Relaxed structures: Al6BAs7

In Al6BAs7, every Al atom was replaced by Ga or In. Each began in the structure of Al6BAs7, and the atoms and the lattice relaxed within its symmetry.

Ga6BAs7 (R3m), relaxed in PBEsol (VASP):
{"group": "R3m", "cell": {"a": 3.923, "c": 67.452}, "sites": [["As", "3a", 0, 0, 0.0396], ["As", "3a", 0, 0, 0.1771], ["As", "3a", 0, 0, 0.3239], ["As", "3a", 0, 0, 0.4615], ["As", "3a", 0, 0, 0.6083], ["As", "3a", 0, 0, 0.746], ["As", "3a", 0, 0, 0.8927], ["B", "3a", 0, 0, 0.7153], ["Ga", "3a", 0, 0, 0.0033], ["Ga", "3a", 0, 0, 0.1409], ["Ga", "3a", 0, 0, 0.2877], ["Ga", "3a", 0, 0, 0.4253], ["Ga", "3a", 0, 0, 0.5721], ["Ga", "3a", 0, 0, 0.8565]]}

In6BAs7 (R3m), unstable to distortion according to a learned potential, relaxed in r2SCAN (VASP):
{"group": "R3m", "cell": {"a": 4.213, "c": 72.438}, "sites": [["As", "3a", 0, 0, 0.1075], ["As", "3a", 0, 0, 0.2556], ["As", "3a", 0, 0, 0.3914], ["As", "3a", 0, 0, 0.5396], ["As", "3a", 0, 0, 0.6753], ["As", "3a", 0, 0, 0.8235], ["As", "3a", 0, 0, 0.959], ["B", "3a", 0, 0, 0.284], ["In", "3a", 0, 0, 0.1438], ["In", "3a", 0, 0, 0.4277], ["In", "3a", 0, 0, 0.5759], ["In", "3a", 0, 0, 0.7115], ["In", "3a", 0, 0, 0.8598], ["In", "3a", 0, 0, 0.9954]]}

In6BAs7 (R3m), unstable to distortion according to a learned potential, relaxed in PBEsol (VASP):
{"group": "R3m", "cell": {"a": 4.194, "c": 72.258}, "sites": [["As", "3a", 0, 0, 0.0412], ["As", "3a", 0, 0, 0.1764], ["As", "3a", 0, 0, 0.3247], ["As", "3a", 0, 0, 0.4603], ["As", "3a", 0, 0, 0.6086], ["As", "3a", 0, 0, 0.7443], ["As", "3a", 0, 0, 0.8925], ["B", "3a", 0, 0, 0.7158], ["In", "3a", 0, 0, 0.0047], ["In", "3a", 0, 0, 0.1401], ["In", "3a", 0, 0, 0.2885], ["In", "3a", 0, 0, 0.4241], ["In", "3a", 0, 0, 0.5724], ["In", "3a", 0, 0, 0.8562]]}

Ga6BAs7 (R3m), held on the lattice of Al6BAs7, relaxed in r2SCAN (VASP):
{"group": "R3m", "cell": {"a": 3.936, "c": 67.774}, "sites": [["As", "3a", 0, 0, 0.0394], ["As", "3a", 0, 0, 0.1772], ["As", "3a", 0, 0, 0.3238], ["As", "3a", 0, 0, 0.4616], ["As", "3a", 0, 0, 0.6082], ["As", "3a", 0, 0, 0.7461], ["As", "3a", 0, 0, 0.8927], ["B", "3a", 0, 0, 0.7155], ["Ga", "3a", 0, 0, 0.0031], ["Ga", "3a", 0, 0, 0.141], ["Ga", "3a", 0, 0, 0.2876], ["Ga", "3a", 0, 0, 0.4254], ["Ga", "3a", 0, 0, 0.572], ["Ga", "3a", 0, 0, 0.8565]]}

Ga6BAs7 (R3m), held on the lattice of Al6BAs7, relaxed in PBEsol (VASP):
{"group": "R3m", "cell": {"a": 3.932, "c": 67.892}, "sites": [["As", "3a", 0, 0, 0.1073], ["As", "3a", 0, 0, 0.2541], ["As", "3a", 0, 0, 0.3917], ["As", "3a", 0, 0, 0.5385], ["As", "3a", 0, 0, 0.6761], ["As", "3a", 0, 0, 0.8229], ["As", "3a", 0, 0, 0.9604], ["B", "3a", 0, 0, 0.2846], ["Ga", "3a", 0, 0, 0.1435], ["Ga", "3a", 0, 0, 0.4279], ["Ga", "3a", 0, 0, 0.5747], ["Ga", "3a", 0, 0, 0.7123], ["Ga", "3a", 0, 0, 0.8591], ["Ga", "3a", 0, 0, 0.9967]]}
